Ag7Pd2 (I4/mmm)

Ag7Pd2 was modelled from Ag7Cu2 (I4/mmm) by replacing Cu by Pd.

Method
VASP relaxed the cell in r2SCAN, with PBE PAW potentials (Pd, Ag), a 500 eV cutoff, Gaussian smearing of 0.1 eV. A copy was also relaxed with PBEsol (VASP) and the machine-learned potential PET-OMat-S.

Computing times, on virtual CPUs of a shared Intel Xeon server
Method | k-points | One run
r2SCAN (VASP) | 11×11×11 | 3 min on 16 CPUs
PBEsol (VASP) | 11×11×11 | 2.1 min on 4 CPUs
PET-OMat-S | n/a | under 1 s on 1 CPU
One run is the wall time to compute the 9-atom cell from scratch, at fixed geometry with those k-points, plus any analysis of its bands, orbitals and charges, which differs between methods.

In a related crystal, the density of states at E_F still moved on a denser k-mesh. The density of states is a broadened average over interpolated bands, and can be 20% or more from the value at the Fermi level itself.

Properties
Property | r2SCAN | PBEsol | PET-OMat-S
Formation energy (eV/atom) | −0.044 | −0.030 | −0.044
Volume per atom (Å³) | 16.73 | 16.10 | 17.17
Bulk modulus (GPa) | n/a | n/a | 101
Density of states at E_F (states/eV per atom) | 0.30 | 0.33 | n/a

It has no band gap in r2SCAN, and the states at the Fermi level are mainly Pd d and Ag d.

Stability
At 0 K, PET-OMat-S finds no imaginary vibration in a supercell of 36 atoms.

Structure
The crystal is tetragonal, I4/mmm (No. 139), with a = 2.893 Å, c = 35.970 Å. Its sites are Pd 4e (0, 0, 0.1106); Ag 2a (0, 0, 0), 4e (0, 0, 0.2213), 4e (0, 0, 0.3357), 4e (0, 0, 0.4431).